Relaxed structures: AgAlS2

In AgAlS2, one Al atom in 10 was replaced by Mo or Ru. All runs used one cell of 40 atoms, in which the atoms and the lattice relaxed.

Mo substituting for Al in AgAlS2 (I-42d), 1 in 10, spin-polarized, relaxed in HSE06:
{"group": "I-4", "cell": {"a": 12.827, "c": 10.47}, "sites": [["Ag", "2b", 0, 0, 0.5], ["Ag", "2c", 0, 0.5, 0.25], ["Ag", "8g", 0.0978, 0.6989, 0.996], ["Ag", "8g", 0.099, 0.1989, 0.749], ["Al", "2d", 0, 0.5, 0.75], ["Al", "8g", 0.1012, 0.6993, 0.4996], ["Al", "8g", 0.1018, 0.2027, 0.2543], ["Mo", "2a", 0, 0, 0], ["S", "8g", 0.03, 0.3591, 0.6254], ["S", "8g", 0.0402, 0.8304, 0.3764], ["S", "8g", 0.0616, 0.8663, 0.8695], ["S", "8g", 0.0682, 0.3407, 0.1258], ["S", "8g", 0.2346, 0.7574, 0.622]]}

Mo substituting for Al in AgAlS2 (I-42d), 1 in 10, spin-polarized, relaxed in PBEsol:
{"group": "I-4", "cell": {"a": 12.566, "c": 10.513}, "sites": [["Ag", "2b", 0, 0, 0.5], ["Ag", "2d", 0, 0.5, 0.75], ["Ag", "8g", 0.0974, 0.1983, 0.2491], ["Ag", "8g", 0.0977, 0.6984, 0.0056], ["Al", "2c", 0, 0.5, 0.25], ["Al", "8g", 0.1017, 0.6997, 0.5005], ["Al", "8g", 0.1018, 0.2027, 0.746], ["Mo", "2a", 0, 0, 0], ["S", "8g", 0.0333, 0.3565, 0.3739], ["S", "8g", 0.0425, 0.8344, 0.6242], ["S", "8g", 0.0601, 0.8641, 0.1277], ["S", "8g", 0.0641, 0.3425, 0.8747], ["S", "8g", 0.2389, 0.7554, 0.3779]]}

Mo substituting for Al in AgAlS2 (I-42d), 1 in 10, spin-polarized, relaxed in r2SCAN:
{"group": "I-4", "cell": {"a": 12.796, "c": 10.429}, "sites": [["Ag", "2b", 0, 0, 0.5], ["Ag", "2c", 0, 0.5, 0.25], ["Ag", "8g", 0.0975, 0.6988, 0.9947], ["Ag", "8g", 0.0982, 0.1984, 0.7498], ["Al", "2d", 0, 0.5, 0.75], ["Al", "8g", 0.1015, 0.6994, 0.4997], ["Al", "8g", 0.1018, 0.203, 0.2545], ["Mo", "2a", 0, 0, 0], ["S", "8g", 0.0303, 0.3586, 0.6257], ["S", "8g", 0.0406, 0.831, 0.3764], ["S", "8g", 0.0616, 0.8659, 0.8699], ["S", "8g", 0.0674, 0.341, 0.1257], ["S", "8g", 0.2356, 0.757, 0.6219]]}

Ru substituting for Al in AgAlS2 (I-42d), 1 in 10, spin-polarized, relaxed in HSE06:
{"group": "I-4", "cell": {"a": 12.739, "c": 10.555}, "sites": [["Ag", "2b", 0, 0, 0.5], ["Ag", "2d", 0, 0.5, 0.75], ["Ag", "8g", 0.0983, 0.7084, 0.0081], ["Ag", "8g", 0.1015, 0.202, 0.2569], ["Al", "2c", 0, 0.5, 0.25], ["Al", "8g", 0.0993, 0.2007, 0.7448], ["Al", "8g", 0.1016, 0.6971, 0.4996], ["Ru", "2a", 0, 0, 0], ["S", "8g", 0.0323, 0.3613, 0.3773], ["S", "8g", 0.0417, 0.8296, 0.6209], ["S", "8g", 0.0557, 0.8722, 0.1363], ["S", "8g", 0.066, 0.3385, 0.8749], ["S", "8g", 0.2337, 0.7577, 0.3762]]}

Ru substituting for Al in AgAlS2 (I-42d), 1 in 10, spin-polarized, relaxed in PBEsol:
{"group": "I-4", "cell": {"a": 12.488, "c": 10.583}, "sites": [["Ag", "2b", 0, 0, 0.5], ["Ag", "2d", 0, 0.5, 0.75], ["Ag", "8g", 0.0983, 0.7078, 0.0097], ["Ag", "8g", 0.0994, 0.2023, 0.255], ["Al", "2c", 0, 0.5, 0.25], ["Al", "8g", 0.0996, 0.2, 0.7452], ["Al", "8g", 0.1023, 0.6972, 0.5003], ["Ru", "2a", 0, 0, 0], ["S", "8g", 0.0356, 0.3594, 0.3776], ["S", "8g", 0.0441, 0.8336, 0.6217], ["S", "8g", 0.0539, 0.8695, 0.1331], ["S", "8g", 0.0618, 0.3401, 0.8748], ["S", "8g", 0.2381, 0.7557, 0.3763]]}

Ru substituting for Al in AgAlS2 (I-42d), 1 in 10, spin-polarized, relaxed in r2SCAN:
{"group": "I-4", "cell": {"a": 12.706, "c": 10.515}, "sites": [["Ag", "2b", 0, 0, 0.5], ["Ag", "2d", 0, 0.5, 0.75], ["Ag", "8g", 0.0984, 0.7088, 0.0102], ["Ag", "8g", 0.1005, 0.2021, 0.2566], ["Al", "2c", 0, 0.5, 0.25], ["Al", "8g", 0.0992, 0.2008, 0.7445], ["Al", "8g", 0.1022, 0.697, 0.4998], ["Ru", "2a", 0, 0, 0], ["S", "8g", 0.0326, 0.3611, 0.3776], ["S", "8g", 0.0423, 0.8301, 0.6208], ["S", "8g", 0.0554, 0.8716, 0.1364], ["S", "8g", 0.0649, 0.3386, 0.875], ["S", "8g", 0.2349, 0.7573, 0.3762]]}
